Crystal record: BeHg2Zn (P21)

The starting structure is that of AuBe (P2_13), with Au replaced by Hg and half of the Be replaced by Zn in one ordered arrangement.

PBEsol: plane-wave DFT (Quantum ESPRESSO), gave the structure

Computing times, on virtual CPUs of a shared server
Method | k-points | One run
PBEsol (Quantum ESPRESSO) | 6×7×8 | 2.2 min on 8 CPUs
One run is the wall time to compute the 8-atom cell from scratch, at fixed geometry with those k-points, plus any analysis of its bands, orbitals and charges, which differs between methods.

The density of states is a broadened average over interpolated bands, and can be 20% or more from the value at the Fermi level itself.

The crystal is monoclinic (P21). Its primitive cell in extended XYZ format, in Å:
8
Lattice="6.3293 0 0.4916 0 4.8066 0 0.4843 0 4.6798" pbc="T T T"
Be 1.747 1.521 1.689
Be 5.067 3.924 3.482
Zn 3.438 2.794 4.757
Zn 3.376 0.391 0.414
Hg 5.703 3.805 1.083
Hg 4.934 1.493 2.71
Hg 1.879 3.896 2.461
Hg 1.111 1.401 4.088

In PBEsol it is unstable against its elements.

Property | PBEsol
Formation energy (eV/atom) | 0.215
Volume per atom (Å³) | 17.65
Density of states at E_F (states/eV per atom) | 0.28

It has no band gap in PBEsol. The machine-learned potential PET-OMat-S has no result, as it relaxes the parent to another structure.